Cd3Zn5S6Se2 (P3m1)

The starting structure is that of ZnS (P6_3mc), with 1/4 of the S replaced by Se and 3/8 of the Zn replaced by Cd in one ordered arrangement.

Method
We optimised the atoms and lattice with plane-wave r2SCAN in VASP, keeping the symmetry. We then ran the hybrid HSE06 (VASP) on the result. For comparison we relaxed it with PBEsol (VASP).

Computing times, on virtual CPUs of a shared AMD EPYC server
Method | k-points | One run
r2SCAN (VASP) | 7×7×1 | 3.6 min on 8 CPUs
PBEsol (VASP) | 7×7×1 | 2.4 min on 2 CPUs
LAK (VASP) | 7×7×1 | 32 min on 4 CPUs
M08-HX (VASP) | 4×4×1 | 10 min on 8 CPUs
HSE06 (VASP) | 4×4×1 | 10 min on 8 CPUs
One run is the wall time to compute the 16-atom cell from scratch, at fixed geometry with those k-points, plus any analysis of its bands, orbitals and charges, which differs between methods.

The formation energy's elemental references include the S8 molecule.

Structure
The crystal is trigonal (P3m1). Its primitive cell in POSCAR format:
Cd3Zn5S6Se2
1.0
3.9671 0 0
-1.9835 3.4356 0
0 0 26.3445
S Zn Se Cd
6 5 2 3
Direct
0 0 0.5842
0.6667 0.3333 0.9792
0.6667 0.3333 0.3354
0.3333 0.6667 0.864
0.3333 0.6667 0.4502
0 0 0.0945
0.3333 0.6667 0.1213
0 0 0.0059
0.6667 0.3333 0.8908
0.6667 0.3333 0.247
0.3333 0.6667 0.3621
0.3333 0.6667 0.2142
0.6667 0.3333 0.7224
0.3333 0.6667 0.7681
0 0 0.4884
0.6667 0.3333 0.6228

Stability
At 0 K, the machine-learned potential PET-MAD-S 1.6 finds no imaginary vibration in a supercell of 64 atoms.

Properties
Band gap (eV): r2SCAN gives 1.31, HSE06 gives 1.84, PBEsol gives 0.76
Formation energy (eV/atom): r2SCAN gives −0.849, PBEsol gives −0.677
Volume per atom (Å³): r2SCAN gives 22.44, PBEsol gives 22.00
Harmonic-mean electron mass (m_e): r2SCAN gives 0.173, PBEsol gives 0.126

In r2SCAN the gap is direct; the valence edge is mainly Se p; the conduction edge is mainly S s, Zn s and Cd s. M08-HX typically makes a semiconductor's gap 2.1 eV too wide. The hybrid M08-HX in the program VASP disagrees on the band gap, giving 4.17 eV.